Relaxed structures: FeSe2

In FeSe2, one Fe atom in 8 was replaced by Mn, Co or Ir. All runs used one cell of 24 atoms, in which the atoms and the lattice relaxed.

Mn substituting for Fe in FeSe2 (Pnnm), 1 in 8, spin-polarized, relaxed in PBEsol (VASP):
{"group": "C2/m", "cell": {"a": 9.514, "b": 14.141, "c": 7.43, "beta": 129.74}, "sites": [["Fe", "2c", 0, 0, 0.5], ["Fe", "4g", 0, 0.1255, 0], ["Fe", "4g", 0, 0.3749, 0], ["Fe", "4h", 0, 0.2508, 0.5], ["Mn", "2d", 0, 0.5, 0.5], ["Se", "4i", 0.0737, 0.5, 0.8666], ["Se", "4i", 0.0747, 0, 0.8668], ["Se", "8j", 0.0746, 0.2504, 0.8668], ["Se", "8j", 0.2072, 0.1253, 0.6343], ["Se", "8j", 0.2112, 0.3747, 0.6351]]}

Co substituting for Fe in FeSe2 (Pnnm), 1 in 8, spin-polarized, relaxed in PBEsol (VASP):
{"group": "C2/m", "cell": {"a": 9.487, "b": 14.217, "c": 7.412, "beta": 129.77}, "sites": [["Co", "2d", 0, 0.5, 0.5], ["Fe", "2c", 0, 0, 0.5], ["Fe", "4g", 0, 0.1252, 0], ["Fe", "4g", 0, 0.3752, 0], ["Fe", "4h", 0, 0.2497, 0.5], ["Se", "4i", 0.0738, 0, 0.8669], ["Se", "4i", 0.0748, 0.5, 0.8689], ["Se", "8j", 0.0741, 0.2501, 0.8668], ["Se", "8j", 0.2069, 0.1251, 0.6331], ["Se", "8j", 0.2084, 0.3738, 0.6337]]}

Ir substituting for Fe in FeSe2 (Pnnm), 1 in 8, spin-polarized, relaxed in PBEsol (VASP):
{"group": "C2/m", "cell": {"a": 9.536, "b": 14.342, "c": 7.454, "beta": 129.68}, "sites": [["Fe", "2c", 0, 0, 0.5], ["Fe", "4g", 0, 0.1258, 0], ["Fe", "4g", 0, 0.3744, 0], ["Fe", "4h", 0, 0.2479, 0.5], ["Ir", "2d", 0, 0.5, 0.5], ["Se", "4i", 0.1977, 0, 0.1185], ["Se", "4i", 0.2056, 0.5, 0.1347], ["Se", "8j", 0.0723, 0.1245, 0.3657], ["Se", "8j", 0.077, 0.369, 0.3646], ["Se", "8j", 0.2073, 0.2499, 0.133]]}
